Relaxed structures: Rh2In5

One point defect at a time was put into Rh2In5: In vacancy (12-fold site); In vacancy (14-fold site). The perfect cell has 28 atoms. Its lattice was held, and the atoms relaxed.

Rh2In5 (C2/m), relaxed in PBEsol:
{"group": "C2/m", "cell": {"a": 9.573, "b": 4.07, "c": 7.821, "beta": 113.65}, "sites": [["In", "2a", 0, 0, 0], ["In", "4i", 0.124, 0, 0.4374], ["In", "4i", 0.1491, 0.5, 0.8161], ["Rh", "4i", 0.1511, 0.5, 0.2098]]}

A neutral In vacancy (12-fold site) in Rh2In5 (C2/m), 28-atom cell, relaxed in r2SCAN:
27
Lattice="0 8.2053 0 3.2263 -4.1027 -7.2078 -9.6224 0 -0.0105" pbc="T T T"
In 3.084 4.103 -7.03
In -3.536 0 -5.923
In -3.626 4.103 -5.943
Rh -5.546 -1.954 -5.841
Rh -5.546 1.954 -5.841
In 1.268 -2.072 -5.721
Rh -0.77 0 -5.664
In 1.268 2.072 -5.721
Rh -0.735 4.103 -5.554
In -1.819 -2.067 -4.056
In -6.45 0 -4.113
In -1.819 2.067 -4.056
In -5.09 2.467 -3.288
In -5.09 5.739 -3.288
In 0.277 0 -3.117
In 0.376 4.103 -3.102
In -2.807 0 -1.625
Rh -5.58 0 -1.542
Rh -0.782 1.995 -1.548
Rh -0.782 6.211 -1.548
In -2.776 4.103 -1.357
Rh -5.56 4.103 -1.283
In -7.575 2.051 -1.243
In -7.575 6.155 -1.243
In -0.109 4.103 -0.077
In -4.618 1.97 -0.023
In -4.618 6.235 -0.023

A neutral In vacancy (12-fold site) in Rh2In5 (C2/m), 28-atom cell, relaxed in PBEsol:
27
Lattice="0 8.1406 0 3.1772 -4.0703 -7.1466 -9.5729 0 -0.0539" pbc="T T T"
In 3.02 4.07 -6.972
In -3.554 0 -5.885
In -3.638 4.07 -5.928
Rh -5.545 -1.947 -5.832
Rh -5.545 1.947 -5.832
In 1.228 -2.045 -5.662
In 1.228 2.045 -5.662
Rh -0.798 0 -5.641
Rh -0.754 4.07 -5.533
In -6.45 0 -4.107
In -1.848 -2.058 -4.028
In -1.848 2.058 -4.028
In -5.033 2.431 -3.287
In -5.033 5.71 -3.287
In 0.255 0 -3.108
In 0.381 4.07 -3.093
Rh -5.56 0 -1.556
In -2.799 0 -1.626
Rh -0.783 1.983 -1.534
Rh -0.783 6.157 -1.534
In -2.761 4.07 -1.377
In -7.539 2.031 -1.286
Rh -5.549 4.07 -1.295
In -7.539 6.11 -1.286
In -0.106 4.07 -0.07
In -4.596 1.957 -0.044
In -4.596 6.183 -0.044

A neutral In vacancy (14-fold site) in Rh2In5 (C2/m), 28-atom cell, relaxed in r2SCAN:
27
Lattice="0 8.2053 0 3.2263 -4.1027 -7.2078 -9.6224 0 -0.0105" pbc="T T T"
In -1.792 -2.176 -7.087
In -1.792 2.176 -7.087
In -6.035 4.103 -7.134
In 1.218 -2.045 -5.988
In 1.218 2.045 -5.988
In -3.614 0 -5.846
Rh -0.841 0 -5.786
Rh -5.69 -1.885 -5.669
Rh -5.69 1.885 -5.669
Rh -0.582 4.103 -5.68
In -1.818 -2.205 -4.079
In -1.818 2.205 -4.079
In -6.428 4.103 -4.148
In -6.736 0 -4.032
In 0.039 0 -3.225
In -4.576 2.023 -3.145
In 0.314 4.103 -3.121
In -4.576 6.182 -3.145
Rh -5.57 0 -1.599
Rh -0.759 1.968 -1.509
Rh -5.594 4.103 -1.483
Rh -0.759 6.238 -1.509
In -7.586 2.026 -1.392
In -7.586 6.179 -1.392
In -2.774 0 -1.226
In -2.856 4.103 -1.239
In -0.023 4.103 -0.118

A neutral In vacancy (14-fold site) in Rh2In5 (C2/m), 28-atom cell, relaxed in PBEsol:
27
Lattice="0 8.1406 0 3.1772 -4.0703 -7.1466 -9.5729 0 -0.0539" pbc="T T T"
In -6.054 4.07 -7.128
In -1.822 -2.159 -7.047
In -1.822 2.159 -7.047
In 1.181 -2.021 -5.932
In 1.181 2.021 -5.932
In -3.627 0 -5.802
Rh -0.867 0 -5.752
Rh -5.678 -1.885 -5.664
Rh -5.678 1.885 -5.664
Rh -0.61 4.07 -5.658
In -1.826 -2.182 -4.052
In -1.826 2.182 -4.052
In -6.434 4.07 -4.139
In -6.714 0 -4.037
In 0.037 0 -3.205
In -4.565 2.017 -3.152
In -4.565 6.124 -3.152
In 0.294 4.07 -3.11
Rh -5.552 0 -1.614
Rh -0.764 1.961 -1.494
Rh -5.57 4.07 -1.482
Rh -0.764 6.18 -1.494
In -7.548 2.014 -1.432
In -7.548 6.127 -1.432
In -2.832 4.07 -1.254
In -2.767 0 -1.248
In -0.004 4.07 -0.11
